Relaxed structures: Co4GeSi3

Biaxial strain was applied to Co4GeSi3 in the (0001) plane. Positive strain is tensile. Indices refer to the conventional cell of the ordered crystal (R3). On the cubic axes of the simpler crystal in which Si and Ge aren't told apart, (0001) is of the type {111}. The atoms and the rest of the lattice relaxed, so that the only stress is the imposed one.

Co4GeSi3 (R3), relaxed in r2SCAN (VASP):
{"group": "R3", "cell": {"a": 6.254, "c": 7.713}, "sites": [["Co", "3a", 0, 0, 0.8522], ["Co", "9b", 0.094, 0.6884, 0.0499], ["Ge", "3a", 0, 0, 0.1561], ["Si", "9b", 0.0434, 0.2681, 0.614]]}

Co4GeSi3 (R3), -1% biaxial strain in the (0001) plane, relaxed in r2SCAN (VASP):
{"group": "R3", "cell": {"a": 6.192, "c": 7.775}, "sites": [["Co", "3a", 0, 0, 0.852], ["Co", "9b", 0.0955, 0.6891, 0.0503], ["Ge", "3a", 0, 0, 0.1555], ["Si", "9b", 0.0434, 0.2679, 0.6138]]}

Co4GeSi3 (R3), -1% biaxial strain in the (0001) plane, relaxed in PBE (GPAW):
{"group": "R3", "cell": {"a": 6.272, "c": 7.881}, "sites": [["Co", "3a", 0, 0, 0.8524], ["Co", "9b", 0.0948, 0.688, 0.0502], ["Ge", "3a", 0, 0, 0.1558], ["Si", "9b", 0.0441, 0.2685, 0.6137]]}

Co4GeSi3 (R3), -1% biaxial strain in the (0001) plane, relaxed in PBEsol (VASP):
{"group": "R3", "cell": {"a": 6.193, "c": 7.774}, "sites": [["Co", "3a", 0, 0, 0.8519], ["Co", "9b", 0.0955, 0.6893, 0.0503], ["Ge", "3a", 0, 0, 0.1557], ["Si", "9b", 0.0437, 0.2686, 0.6138]]}

Co4GeSi3 (R3), -0.5% biaxial strain in the (0001) plane, relaxed in r2SCAN (VASP):
{"group": "R3", "cell": {"a": 6.223, "c": 7.744}, "sites": [["Co", "3a", 0, 0, 0.8521], ["Co", "9b", 0.0948, 0.6888, 0.0501], ["Ge", "3a", 0, 0, 0.1557], ["Si", "9b", 0.0434, 0.268, 0.6139]]}

Co4GeSi3 (R3), -0.5% biaxial strain in the (0001) plane, relaxed in PBE (GPAW):
{"group": "R3", "cell": {"a": 6.304, "c": 7.849}, "sites": [["Co", "3a", 0, 0, 0.8525], ["Co", "9b", 0.0941, 0.6876, 0.05], ["Ge", "3a", 0, 0, 0.1561], ["Si", "9b", 0.044, 0.2686, 0.6138]]}

Co4GeSi3 (R3), -0.5% biaxial strain in the (0001) plane, relaxed in PBEsol (VASP):
{"group": "R3", "cell": {"a": 6.224, "c": 7.743}, "sites": [["Co", "3a", 0, 0, 0.8519], ["Co", "9b", 0.0948, 0.689, 0.0502], ["Ge", "3a", 0, 0, 0.156], ["Si", "9b", 0.0437, 0.2686, 0.6139]]}

Co4GeSi3 (R3), +0.5% biaxial strain in the (0001) plane, relaxed in r2SCAN (VASP):
{"group": "R3", "cell": {"a": 6.285, "c": 7.685}, "sites": [["Co", "3a", 0, 0, 0.1477], ["Co", "9b", 0.0213, 0.76, 0.6169], ["Ge", "3a", 0, 0, 0.8436], ["Si", "9b", 0.1085, 0.3985, 0.0527]]}

Co4GeSi3 (R3), +0.5% biaxial strain in the (0001) plane, relaxed in PBE (GPAW):
{"group": "R3", "cell": {"a": 6.367, "c": 7.789}, "sites": [["Co", "3a", 0, 0, 0.1473], ["Co", "9b", 0.02, 0.7592, 0.617], ["Ge", "3a", 0, 0, 0.8433], ["Si", "9b", 0.1085, 0.3978, 0.0528]]}

Co4GeSi3 (R3), +0.5% biaxial strain in the (0001) plane, relaxed in PBEsol (VASP):
{"group": "R3", "cell": {"a": 6.287, "c": 7.683}, "sites": [["Co", "3a", 0, 0, 0.1479], ["Co", "9b", 0.0216, 0.76, 0.6169], ["Ge", "3a", 0, 0, 0.8433], ["Si", "9b", 0.1081, 0.3978, 0.0527]]}

Co4GeSi3 (R3), +1% biaxial strain in the (0001) plane, relaxed in r2SCAN (VASP):
{"group": "R3", "cell": {"a": 6.317, "c": 7.658}, "sites": [["Co", "3a", 0, 0, 0.1476], ["Co", "9b", 0.0209, 0.7593, 0.6171], ["Ge", "3a", 0, 0, 0.8432], ["Si", "9b", 0.1084, 0.3983, 0.0526]]}

Co4GeSi3 (R3), +1% biaxial strain in the (0001) plane, relaxed in PBE (GPAW):
{"group": "R3", "cell": {"a": 6.399, "c": 7.761}, "sites": [["Co", "3a", 0, 0, 0.1472], ["Co", "9b", 0.0195, 0.7585, 0.6172], ["Ge", "3a", 0, 0, 0.8429], ["Si", "9b", 0.1084, 0.3977, 0.0528]]}

Co4GeSi3 (R3), +1% biaxial strain in the (0001) plane, other dimensions held, relaxed in r2SCAN (VASP):
{"group": "R3", "cell": {"a": 6.317, "c": 7.713}, "sites": [["Co", "3a", 0, 0, 0.1472], ["Co", "9b", 0.0202, 0.7594, 0.6171], ["Ge", "3a", 0, 0, 0.8434], ["Si", "9b", 0.1088, 0.3984, 0.0527]]}

Co4GeSi3 (R3), +1% biaxial strain in the (0001) plane, other dimensions held, relaxed in PBE (GPAW):
{"group": "R3", "cell": {"a": 6.399, "c": 7.818}, "sites": [["Co", "3a", 0, 0, 0.1467], ["Co", "9b", 0.0187, 0.7585, 0.6172], ["Ge", "3a", 0, 0, 0.843], ["Si", "9b", 0.1089, 0.3978, 0.0529]]}

Co4GeSi3 (R3), +1% biaxial strain in the (0001) plane, other dimensions held, relaxed in PBEsol (VASP):
{"group": "R3", "cell": {"a": 6.318, "c": 7.712}, "sites": [["Co", "3a", 0, 0, 0.1474], ["Co", "9b", 0.0206, 0.7594, 0.617], ["Ge", "3a", 0, 0, 0.8431], ["Si", "9b", 0.1084, 0.3978, 0.0528]]}
